Trigonal MgAl2P2Br2 from first principles

MgAl2P2Br2 was derived from MgAl2P2I2 (R-3m; itself made from MgAl2Se4 by substitution) by replacing I by Br.

PBE+D3(BJ): plane-wave DFT (our DFT code), gave the structure
G0W0@PBE: many-body GW (VASP), at the PBE+D3(BJ) geometry
PET-OMat-S+D3(BJ): machine-learned potential, relaxed for itself

Computing times, on virtual CPUs of a shared Intel Xeon (Granite Rapids) server
Method | k-points | One run
PBE+D3(BJ) (our DFT code) | 7×7×7 | 27 s on 1 CPU
r2SCAN+D3(BJ) (VASP) | 7×7×7 | not given
PBE0 (VASP) | 4×4×4 | not given
G0W0@PBE (VASP) | 3×3×3 | not given
PET-OMat-S+D3(BJ) | n/a | under 1 s on 1 CPU
One run is the wall time to compute the 7-atom cell from scratch, at fixed geometry with those k-points, plus any analysis of its bands, orbitals and charges, which differs between methods.

The G0W0@PBE k-mesh misses a band edge, which was reached by a step of 0.49 eV along the PBE+D3(BJ) bands. The formation energy's elemental references include the Br2 molecule and orthorhombic P.

data_MgAl2P2Br2
_symmetry_space_group_name_H-M 'R-3m'
_symmetry_Int_Tables_number 166
_cell_length_a 3.877
_cell_length_b 3.877
_cell_length_c 37.725
_cell_angle_alpha 90
_cell_angle_beta 90
_cell_angle_gamma 120
loop_
_atom_site_label
_atom_site_fract_x
_atom_site_fract_y
_atom_site_fract_z
Mg1 0 0 0
Al1 0 0 0.191
P1 0 0 0.1241
Br1 0 0 0.2939

At 0 K, PBE+D3(BJ) finds a vibration that is very soft or unstable, though PBE+D3(BJ) in the program VASP finds no imaginary vibration at the zone centre.

Property | PBE+D3(BJ) | G0W0@PBE | PET-OMat-S+D3(BJ)
Band gap (eV) | 1.60 | 2.75 | n/a
Formation energy (eV/atom) | −0.947 | n/a | −0.971
Volume per atom (Å³) | 23.38 | n/a | 23.40
Bulk modulus (GPa) | 30 | n/a | 33
Harmonic-mean electron mass (m_e) | 0.363 | n/a | n/a

In PBE+D3(BJ) the gap is indirect; the valence edge is mainly P p; the conduction edge is mainly Al p, Al s and P s.